Relaxed structures: Zr2Nb2CN3

In Zr2Nb2CN3, every N atom was replaced by B or O. Each began in the structure of Zr2Nb2CN3, and the atoms and the lattice relaxed within its symmetry.

Zr2Nb2CN3 (Cmmm), relaxed in PBEsol:
{"group": "Cmmm", "cell": {"a": 6.373, "b": 8.98, "c": 3.175}, "sites": [["C", "2b", 0, 0.5, 0], ["N", "2a", 0, 0, 0], ["N", "4f", 0.25, 0.25, 0.5], ["Nb", "4i", 0, 0.2621, 0], ["Zr", "4h", 0.249, 0, 0.5]]}

Zr2Nb2CB3 (Cmmm), relaxed in PBEsol:
{"group": "Cmmm", "cell": {"a": 6.612, "b": 9.324, "c": 3.29}, "sites": [["B", "2a", 0, 0, 0], ["B", "4f", 0.25, 0.25, 0.5], ["C", "2b", 0, 0.5, 0], ["Nb", "4i", 0, 0.2519, 0], ["Zr", "4h", 0.2422, 0.5, 0.5]]}

Zr2Nb2CO3 (Cmmm), unstable to distortion according to a learned potential, relaxed in PBEsol:
{"group": "Cmmm", "cell": {"a": 6.068, "b": 8.941, "c": 3.375}, "sites": [["C", "2b", 0, 0.5, 0], ["Nb", "4i", 0, 0.2632, 0], ["O", "2a", 0, 0, 0], ["O", "4f", 0.25, 0.25, 0.5], ["Zr", "4h", 0.2472, 0.5, 0.5]]}

Zr2Nb2CO3 (Cmmm), held on the lattice of Zr2Nb2CN3, relaxed in r2SCAN:
{"group": "Cmmm", "cell": {"a": 6.422, "b": 9.073, "c": 3.198}, "sites": [["C", "2b", 0, 0.5, 0], ["Nb", "4i", 0, 0.2642, 0], ["O", "2a", 0, 0, 0], ["O", "4f", 0.25, 0.25, 0.5], ["Zr", "4h", 0.2418, 0.5, 0.5]]}

Zr2Nb2CO3 (Cmmm), held on the lattice of Zr2Nb2CN3, relaxed in PBEsol:
{"group": "Cmmm", "cell": {"a": 6.373, "b": 8.98, "c": 3.175}, "sites": [["C", "2b", 0, 0.5, 0], ["Nb", "4i", 0, 0.2624, 0], ["O", "2a", 0, 0, 0], ["O", "4f", 0.25, 0.25, 0.5], ["Zr", "4h", 0.2446, 0.5, 0.5]]}
